Relaxed structures: CuZn2AlSe4

In CuZn2AlSe4, every Al atom was replaced by Sc, Ga or In. Each began in the structure of CuZn2AlSe4, and the atoms and the lattice relaxed within its symmetry.

CuZn2AlSe4 (I-42m), relaxed in LDA (CP2K):
{"group": "I-42m", "cell": {"a": 5.555, "c": 11.067}, "sites": [["Al", "2a", 0, 0, 0], ["Cu", "2b", 0, 0, 0.5], ["Se", "8i", 0.2491, 0.2491, 0.378], ["Zn", "4d", 0, 0.5, 0.25]]}

CuZn2ScSe4 (I-42m), relaxed in LDA (CP2K):
{"group": "I-42m", "cell": {"a": 5.581, "c": 11.529}, "sites": [["Cu", "2b", 0, 0, 0.5], ["Sc", "2a", 0, 0, 0], ["Se", "8i", 0.2379, 0.2379, 0.3724], ["Zn", "4d", 0, 0.5, 0.25]]}

CuZn2GaSe4 (I-42m), relaxed in LDA (CP2K):
{"group": "I-42m", "cell": {"a": 5.566, "c": 11.078}, "sites": [["Cu", "2b", 0, 0, 0.5], ["Ga", "2a", 0, 0, 0], ["Se", "8i", 0.2468, 0.2468, 0.3772], ["Zn", "4d", 0, 0.5, 0.25]]}

CuZn2InSe4 (I-42m), relaxed in LDA (CP2K):
{"group": "I-42m", "cell": {"a": 5.66, "c": 11.342}, "sites": [["Cu", "2b", 0, 0, 0.5], ["In", "2a", 0, 0, 0], ["Se", "8i", 0.2335, 0.2335, 0.3715], ["Zn", "4d", 0, 0.5, 0.25]]}

CuZn2ScSe4 (I-42m), held on the lattice of CuZn2AlSe4, relaxed in PBE (VASP):
{"group": "I-42m", "cell": {"a": 5.694, "c": 11.328}, "sites": [["Cu", "2b", 0, 0, 0.5], ["Sc", "2a", 0, 0, 0], ["Se", "8i", 0.2381, 0.2381, 0.3728], ["Zn", "4d", 0, 0.5, 0.25]]}

CuZn2ScSe4 (I-42m), held on the lattice of CuZn2AlSe4, relaxed in LDA (CP2K):
{"group": "I-42m", "cell": {"a": 5.556, "c": 11.066}, "sites": [["Cu", "2b", 0, 0, 0.5], ["Sc", "2a", 0, 0, 0], ["Se", "8i", 0.2371, 0.2371, 0.3724], ["Zn", "4d", 0, 0.5, 0.25]]}
